Relaxed structures: Sn5GeSi10

In Sn5GeSi10, one Sn atom in 10 (site 2 of 4) was replaced by Mg or Ga. All runs used one cell of 32 atoms, in which the atoms and the lattice relaxed.

Sn5GeSi10 (P2), relaxed in PBEsol (GPAW):
{"group": "P2", "cell": {"a": 5.769, "b": 11.56, "c": 5.812, "beta": 90.18}, "sites": [["Ge", "1c", 0.5, 0.6424, 0], ["Si", "1b", 0, 0.119, 0.5], ["Si", "1b", 0, 0.6428, 0.5], ["Si", "1d", 0.5, 0.3611, 0.5], ["Si", "1d", 0.5, 0.8767, 0.5], ["Si", "2e", 0.248, 0.2411, 0.723], ["Si", "2e", 0.2483, 0.9981, 0.2764], ["Si", "2e", 0.261, 0.7551, 0.7366], ["Sn", "1a", 0, 0.3604, 0], ["Sn", "1a", 0, 0.8765, 0], ["Sn", "1c", 0.5, 0.1194, 0], ["Sn", "2e", 0.2591, 0.5066, 0.2607]]}

Mg substituting for Sn (site 2 of 4) in Sn5GeSi10 (P2), 1 in 10, relaxed in r2SCAN (VASP):
32
Lattice="-5.7018 0 5.8566 5.7464 0 5.9015 0 11.5843 0" pbc="T T T"
Si -1.392 0.047 1.591
Si 1.47 8.805 1.759
Si 0.011 4.125 2.94
Si 0.011 10.242 2.94
Si 2.875 1.428 2.973
Si 2.882 7.413 3.037
Si -1.448 8.805 4.12
Si 1.415 0.047 4.288
Si -1.486 2.825 4.334
Sn 1.478 5.694 4.395
Sn -5.631 1.383 5.808
Sn -0.062 7.477 5.827
Sn -0.049 1.383 5.927
Ge -2.84 4.15 5.868
Ge 2.884 4.104 5.89
Sn -5.617 7.477 5.909
Mg -2.84 10.162 5.868
Sn 2.884 10.223 5.89
Si -4.193 2.825 7.402
Si 1.51 2.824 7.427
Sn -1.463 5.735 7.416
Sn 4.291 5.694 7.385
Si 1.406 8.806 7.469
Si -1.463 11.55 7.558
Si 2.887 7.413 8.744
Si 2.894 1.428 8.808
Si 0.033 4.139 8.819
Si 0.033 10.228 8.819
Si 1.53 11.55 10.079
Si -1.443 2.824 10.21
Sn 1.53 5.735 10.221
Si -1.339 8.806 10.168

Mg substituting for Sn (site 2 of 4) in Sn5GeSi10 (P2), 1 in 10, relaxed in PBEsol (GPAW):
32
Lattice="-5.6877 0 5.8506 5.7312 0 5.8946 0 11.5445 0" pbc="T T T"
Si -1.385 0.051 1.581
Si 1.483 8.78 1.773
Si 0.011 4.111 2.936
Si 0.011 10.213 2.936
Si 2.862 1.426 2.973
Si 2.881 7.378 3.052
Si -1.461 8.78 4.099
Si 1.407 0.051 4.292
Si -1.479 2.813 4.331
Sn 1.466 5.673 4.398
Sn -5.61 1.376 5.791
Sn -0.079 7.457 5.807
Sn -0.056 1.376 5.932
Ge -2.833 4.141 5.862
Ge 2.876 4.09 5.884
Sn -5.586 7.457 5.916
Mg -2.833 10.114 5.862
Sn 2.876 10.187 5.884
Si -4.187 2.813 7.392
Si 1.501 2.815 7.422
Sn -1.461 5.722 7.408
Sn 4.287 5.673 7.369
Si 1.392 8.773 7.449
Si -1.472 11.503 7.554
Si 2.872 7.378 8.715
Si 2.891 1.426 8.795
Si 0.033 4.132 8.809
Si 0.033 10.189 8.809
Si 1.538 11.503 10.063
Si -1.436 2.815 10.195
Sn 1.526 5.722 10.209
Si -1.327 8.773 10.169

Ga substituting for Sn (site 2 of 4) in Sn5GeSi10 (P2), 1 in 10, relaxed in r2SCAN (VASP):
32
Lattice="-5.715 0 5.755 5.7575 0 5.7975 0 11.6158 0" pbc="T T T"
Si 1.503 2.833 1.52
Sn -1.481 5.74 1.504
Si 1.507 8.907 1.534
Si -1.408 0.024 1.598
Si -2.868 1.402 2.901
Si 0.011 4.14 2.888
Si -2.848 7.466 2.9
Si 0.011 10.214 2.888
Si 1.43 0.024 4.178
Si -1.486 8.907 4.242
Si -1.482 2.833 4.256
Sn 1.502 5.74 4.273
Sn -5.691 1.399 5.736
Sn -0.003 1.399 5.796
Ge -2.847 4.147 5.766
Ge 2.889 4.138 5.787
Sn -5.692 7.477 5.776
Sn -0.001 7.477 5.755
Ga -2.847 10.242 5.766
Sn 2.889 10.237 5.787
Si 1.523 2.82 7.305
Sn -1.451 5.734 7.276
Si -1.472 11.549 7.298
Si 1.439 8.819 7.388
Si -2.826 1.402 8.63
Si -2.845 7.466 8.631
Si 0.032 4.131 8.664
Si 0.032 10.264 8.664
Si -1.375 8.819 9.941
Si -1.46 2.82 10.024
Si 1.536 11.549 10.03
Sn 1.515 5.734 10.053

Ga substituting for Sn (site 2 of 4) in Sn5GeSi10 (P2), 1 in 10, relaxed in PBEsol (GPAW):
32
Lattice="-5.7073 0 5.7469 5.7501 0 5.7897 0 11.5876 0" pbc="T T T"
Sn 0.021 7.457 0.025
Si 1.499 2.824 1.52
Sn -1.478 5.724 1.5
Si 1.502 8.879 1.539
Si -1.405 0.023 1.593
Si -2.865 1.4 2.895
Si 0.011 4.131 2.884
Si -2.844 7.441 2.891
Si 0.011 10.185 2.884
Si 1.426 0.023 4.175
Si -1.478 2.824 4.249
Si -1.481 8.879 4.229
Sn 1.5 5.724 4.268
Sn -5.683 1.398 5.725
Sn 0 7.457 5.744
Sn -0.003 1.398 5.79
Ge -2.843 4.143 5.758
Ge 2.886 4.133 5.779
Ga -2.843 10.214 5.758
Sn 2.886 10.213 5.779
Si 1.521 2.815 7.295
Sn -1.447 5.723 7.265
Si -1.467 11.525 7.293
Si 1.437 8.797 7.375
Si -2.821 1.4 8.621
Si -2.842 7.441 8.624
Si 0.032 4.125 8.652
Si 0.032 10.242 8.652
Si -1.373 8.797 9.93
Si -1.457 2.815 10.01
Sn 1.511 5.723 10.04
Si 1.531 11.525 10.011
